Crystal record: BaSrCd2Zn2 (P-3m1)

BaSrCd2Zn2 was built from BaSrAg2Zn2 (P-3m1) by replacing Ag by Cd.

r2SCAN: meta-GGA DFT (our DFT code), gave the structure
HSE06: hybrid DFT (our DFT code), relaxed for itself

Computing times, on virtual CPUs of a shared AMD EPYC server
Method | k-points | One run
r2SCAN (our DFT code) | 9×9×4 | 43 s on 1 CPU
r2SCAN+SOC (our DFT code) | 9×9×4 | 63 s on 2 CPUs
HSE06 (our DFT code) | 7×7×3 | 49 s on 4 CPUs
One run is the wall time to compute the 6-atom cell from scratch, at fixed geometry with those k-points, plus any analysis of its bands, orbitals and charges, which differs between methods.

The plasma energy is the unscreened one, from the bands' slopes on the Fermi surface, which was sampled on a fine grid of its own, and not on the k-mesh. It is not the plasmon's energy, which is shifted by transitions between bands. Among metals that have been measured, Drude fits to optical data mostly come within 10% of such values for simple and noble metals. They are up to about 40% lower for transition metals and their compounds, and lower still for strongly correlated ones. The mean over directions is a root mean square, and can be far from the value in any one direction: here the values in the basal plane and along c differ by a factor of up to 1.6. The product ρλ of resistivity and mean free path follows from the Fermi surface alone, which was sampled on a fine grid of its own, and not on the k-mesh. It assumes one mean free path λ for all electrons, and gives neither ρ nor λ by itself. The smaller it is, the less resistivity a thin film's or wire's surfaces add. As a guide to real films it is rough: among metals that have been measured, fits to resistivity against thickness match it for some, and are larger for most, at times tenfold. The mean over directions is a harmonic one, and can be far from the value in any one direction: here the values in the basal plane and along c differ by a factor of up to 2.2. HSE06 tends to make a metal's bands too wide and its moments too large, so a GGA is often nearer to measurement.

data_BaSrCd2Zn2
_symmetry_space_group_name_H-M 'P-3m1'
_symmetry_Int_Tables_number 164
_cell_length_a 4.833
_cell_length_b 4.833
_cell_length_c 8.677
_cell_angle_alpha 90
_cell_angle_beta 90
_cell_angle_gamma 120
loop_
_atom_site_label
_atom_site_fract_x
_atom_site_fract_y
_atom_site_fract_z
Zn1 0.6667 0.3333 0.2717
Sr1 0 0 0.5
Cd1 0.3333 0.6667 0.2709
Ba1 0 0 0

Property | r2SCAN | HSE06
Formation energy (eV/atom) | −0.278 | −0.248
Volume per atom (Å³) | 29.25 | 30.19
Drude plasma energy (mean over directions), in eV | 4.69 | n/a
Resistivity times mean free path, ρλ (mean over directions), in 10⁻¹⁶ Ω m² | 12.6 | n/a

It has no band gap in r2SCAN. It has none in HSE06 either. LDA in the program VASP disagrees on the volume per atom, giving 26.66 Å³.

At 0 K, HSE06 finds no imaginary vibration at the zone centre.